Relaxed structures: BaSrCuO3

Films of BaSrCuO3 with (010) faces were cut to different thicknesses. Each has the bulk's composition, and bare surfaces. Indices refer to the conventional cell of the ordered crystal (Imm2). The in-plane lattice was held at the bulk's, and all atoms relaxed.

BaSrCuO3 (Imm2), relaxed in LDA (Quantum ESPRESSO):
{"group": "Imm2", "cell": {"a": 3.606, "b": 3.976, "c": 12.579}, "sites": [["Ba", "2b", 0, 0.5, 0.6473], ["Cu", "2b", 0, 0.5, 0.0002], ["O", "2a", 0, 0, 0.993], ["O", "2b", 0, 0.5, 0.1532], ["O", "2b", 0, 0.5, 0.8512], ["Sr", "2b", 0, 0.5, 0.3551]]}

The (010) surface of BaSrCuO3 (Imm2), 4.0 Å film, relaxed in LDA (Quantum ESPRESSO):
12
Lattice="12.58 0 0 0 3.6052 0 0 0 14.9901" pbc="T T F"
O 6.42 1.803 6.078
Ba 4.367 0 6.218
Sr 8.228 0 6.591
O 1.786 0 6.81
O 10.69 0 6.997
Cu 12.538 0 6.999
O 4.4 1.803 7.993
Cu 6.248 1.803 7.991
O 8.076 1.803 8.18
Sr 1.938 1.803 8.4
Ba 10.657 1.803 8.772
O 0.13 0 8.912

The (010) surface of BaSrCuO3 (Imm2), 6.0 Å film, relaxed in LDA (Quantum ESPRESSO):
18
Lattice="12.58 0 0 0 3.6052 0 0 0 16.9802" pbc="T T F"
Ba 4.339 0 6.518
O 10.687 0 6.535
O 6.385 1.803 6.535
O 1.824 0 6.643
Cu 12.55 0 6.597
Sr 8.228 0 6.659
O 0.066 0 8.49
Sr 1.762 1.803 8.49
O 4.32 1.803 8.49
Cu 6.304 1.803 8.49
O 8.235 1.803 8.49
Ba 10.797 1.803 8.49
O 1.824 0 10.338
Sr 8.228 0 10.321
O 10.687 0 10.445
Cu 12.55 0 10.383
O 6.385 1.803 10.445
Ba 4.339 0 10.462

The (010) surface of BaSrCuO3 (Imm2), 8.0 Å film, relaxed in LDA (Quantum ESPRESSO):
24
Lattice="12.58 0 0 0 3.6052 0 0 0 18.9703" pbc="T T F"
Ba 4.331 0 6.334
O 6.417 1.803 6.325
Sr 8.255 0 6.579
O 10.683 0 6.735
O 1.808 0 6.82
Cu 12.536 0 6.779
O 4.395 1.803 8.171
Cu 6.31 1.803 8.229
O 8.18 1.803 8.313
Sr 1.788 1.803 8.475
Ba 10.736 1.803 8.591
O 0.041 0 8.883
O 6.331 1.803 10.088
Ba 4.446 0 10.379
Sr 8.078 0 10.495
Cu 0.02 0 10.741
O 1.89 0 10.657
O 10.685 0 10.799
O 4.393 1.803 12.235
Cu 6.246 1.803 12.191
O 8.098 1.803 12.15
Sr 1.965 1.803 12.392
O 0.127 0 12.646
Ba 10.621 1.803 12.636
